Relaxed structures: IrPtGe2Si2

In IrPtGe2Si2, a fraction x of the Pt atoms was replaced by Co. Every composition used one cell of 12 atoms with 2 of these sites, and the atoms and the lattice relaxed.

IrPtGe2Si2 (C2/m), relaxed in PBEsol (GPAW):
{"group": "C2/m", "cell": {"a": 7.135, "b": 4.13, "c": 7.161, "beta": 109.75}, "sites": [["Ge", "4i", 0.1249, 0.5, 0.8773], ["Ir", "2a", 0, 0, 0], ["Pt", "2d", 0, 0.5, 0.5], ["Si", "4i", 0.1231, 0, 0.3715]]}

IrPtGe2Si2 (C2/m), relaxed in r2SCAN (VASP):
{"group": "C2/m", "cell": {"a": 7.133, "b": 4.131, "c": 7.184, "beta": 109.72}, "sites": [["Ge", "4i", 0.1244, 0.5, 0.8764], ["Ir", "2a", 0, 0, 0], ["Pt", "2d", 0, 0.5, 0.5], ["Si", "4i", 0.123, 0, 0.3712]]}

IrPtGe2Si2 (C2/m), relaxed in mBEEF (VASP):
{"group": "C2/m", "cell": {"a": 7.093, "b": 4.08, "c": 7.139, "beta": 109.87}, "sites": [["Ge", "4i", 0.1249, 0.5, 0.8766], ["Ir", "2a", 0, 0, 0], ["Pt", "2d", 0, 0.5, 0.5], ["Si", "4i", 0.1237, 0, 0.3713]]}

Ir2CoPtGe4Si4 (P2/m), relaxed in r2SCAN (VASP):
{"group": "P2/m", "cell": {"a": 7.075, "b": 4.015, "c": 7.095, "beta": 110.36}, "sites": [["Co", "1e", 0.5, 0.5, 0], ["Ge", "2m", 0.1237, 0, 0.3725], ["Ge", "2n", 0.1455, 0.5, 0.8838], ["Ir", "1a", 0, 0, 0], ["Ir", "1f", 0, 0.5, 0.5], ["Pt", "1g", 0.5, 0, 0.5], ["Si", "2m", 0.3869, 0, 0.1144], ["Si", "2n", 0.3814, 0.5, 0.6468]]}

Ir2CoPtGe4Si4 (P2/m), relaxed in mBEEF (VASP):
{"group": "P2/m", "cell": {"a": 6.986, "b": 4.021, "c": 7.007, "beta": 110.01}, "sites": [["Co", "1e", 0.5, 0.5, 0], ["Ge", "2m", 0.1239, 0, 0.3741], ["Ge", "2n", 0.1429, 0.5, 0.8843], ["Ir", "1a", 0, 0, 0], ["Ir", "1f", 0, 0.5, 0.5], ["Pt", "1g", 0.5, 0, 0.5], ["Si", "2m", 0.3867, 0, 0.1145], ["Si", "2n", 0.382, 0.5, 0.6443]]}

IrCoGe2Si2 (C2/m), relaxed in PBEsol (GPAW):
{"group": "C2/m", "cell": {"a": 6.771, "b": 3.931, "c": 7.064, "beta": 108.53}, "sites": [["Co", "2d", 0, 0.5, 0.5], ["Ge", "4i", 0.1139, 0.5, 0.8445], ["Ir", "2a", 0, 0, 0], ["Si", "4i", 0.1298, 0, 0.3906]]}

IrCoGe2Si2 (C2/m), relaxed in r2SCAN (VASP):
{"group": "C2/m", "cell": {"a": 6.749, "b": 3.907, "c": 7.11, "beta": 108.34}, "sites": [["Co", "2d", 0, 0.5, 0.5], ["Ge", "4i", 0.1131, 0.5, 0.8407], ["Ir", "2a", 0, 0, 0], ["Si", "4i", 0.13, 0, 0.3903]]}

IrCoGe2Si2 (C2/m), relaxed in mBEEF (VASP):
{"group": "C2/m", "cell": {"a": 6.827, "b": 3.958, "c": 6.863, "beta": 109.2}, "sites": [["Co", "2d", 0, 0.5, 0.5], ["Ge", "4i", 0.1178, 0.5, 0.8528], ["Ir", "2a", 0, 0, 0], ["Si", "4i", 0.131, 0, 0.3959]]}
